Relaxed structures: AlF3

One point defect at a time was put into AlF3: F vacancy; Al vacancy; H interstitial. The perfect cell has 32 atoms. Its lattice was held, and the atoms relaxed.

AlF3 (Pm-3m), relaxed in r2SCAN+D3(BJ) (GPAW):
{"group": "Pm-3m", "cell": {"a": 3.594}, "sites": [["Al", "1a", 0, 0, 0], ["F", "3d", 0, 0, 0.5]]}

A neutral F vacancy in AlF3 (Pm-3m), 32-atom cell, spin-polarized, relaxed in LDA (SIESTA):
{"group": "P4/mmm", "cell": {"a": 7.142, "c": 7.142}, "sites": [["Al", "2g", 0, 0, 0.2444], ["Al", "2h", 0.5, 0.5, 0.2501], ["Al", "4i", 0, 0.5, 0.2495], ["F", "1b", 0, 0, 0.5], ["F", "1c", 0.5, 0.5, 0], ["F", "1d", 0.5, 0.5, 0.5], ["F", "2e", 0, 0.5, 0.5], ["F", "2f", 0, 0.5, 0], ["F", "8s", 0, 0.2502, 0.2464], ["F", "8t", 0.25, 0.5, 0.2503]]}

A neutral Al vacancy in AlF3 (Pm-3m), 32-atom cell, spin-polarized, relaxed in r2SCAN (VASP):
{"group": "Pm-3m", "cell": {"a": 7.184}, "sites": [["Al", "1b", 0.5, 0.5, 0.5], ["Al", "3c", 0, 0.5, 0.5], ["Al", "3d", 0, 0, 0.5], ["F", "6e", 0, 0, 0.2501], ["F", "6f", 0.25, 0.5, 0.5], ["F", "12h", 0, 0.2503, 0.5]]}

A neutral Al vacancy in AlF3 (Pm-3m), 32-atom cell, spin-polarized, relaxed in PBEsol (VASP):
{"group": "Pm-3m", "cell": {"a": 7.216}, "sites": [["Al", "1b", 0.5, 0.5, 0.5], ["Al", "3c", 0, 0.5, 0.5], ["Al", "3d", 0, 0, 0.5], ["F", "6e", 0, 0, 0.2517], ["F", "6f", 0.25, 0.5, 0.5], ["F", "12h", 0, 0.2507, 0.5]]}

A neutral Al vacancy in AlF3 (Pm-3m), 32-atom cell, spin-polarized, relaxed in LDA (SIESTA):
{"group": "Pm-3m", "cell": {"a": 7.142}, "sites": [["Al", "1b", 0.5, 0.5, 0.5], ["Al", "3c", 0, 0.5, 0.5], ["Al", "3d", 0, 0, 0.5], ["F", "6e", 0, 0, 0.2475], ["F", "6f", 0.25, 0.5, 0.5], ["F", "12h", 0, 0.2505, 0.5]]}

A neutral H interstitial in AlF3 (Pm-3m), 32-atom cell, spin-polarized, relaxed in r2SCAN (VASP):
{"group": "Pm-3m", "cell": {"a": 7.184}, "sites": [["Al", "8g", 0.2502, 0.2502, 0.2502], ["F", "12i", 0, 0.2512, 0.2512], ["F", "12j", 0.2503, 0.2503, 0.5], ["H", "1a", 0, 0, 0]]}

A neutral H interstitial in AlF3 (Pm-3m), 32-atom cell, spin-polarized, relaxed in PBEsol (VASP):
{"group": "Pm-3m", "cell": {"a": 7.216}, "sites": [["Al", "8g", 0.2502, 0.2502, 0.2502], ["F", "12i", 0, 0.2513, 0.2513], ["F", "12j", 0.2503, 0.2503, 0.5], ["H", "1a", 0, 0, 0]]}

A neutral H interstitial in AlF3 (Pm-3m), 32-atom cell, spin-polarized, relaxed in r2SCAN+D3(BJ) (GPAW):
{"group": "Pm-3m", "cell": {"a": 7.189}, "sites": [["Al", "8g", 0.2502, 0.2502, 0.2502], ["F", "12i", 0, 0.2513, 0.2513], ["F", "12j", 0.2503, 0.2503, 0.5], ["H", "1a", 0, 0, 0]]}

A neutral H interstitial in AlF3 (Pm-3m), 32-atom cell, spin-polarized, relaxed in LDA (SIESTA):
{"group": "Pm-3m", "cell": {"a": 7.142}, "sites": [["Al", "8g", 0.2502, 0.2502, 0.2502], ["F", "12i", 0, 0.2512, 0.2512], ["F", "12j", 0.2502, 0.2502, 0.5], ["H", "1a", 0, 0, 0]]}
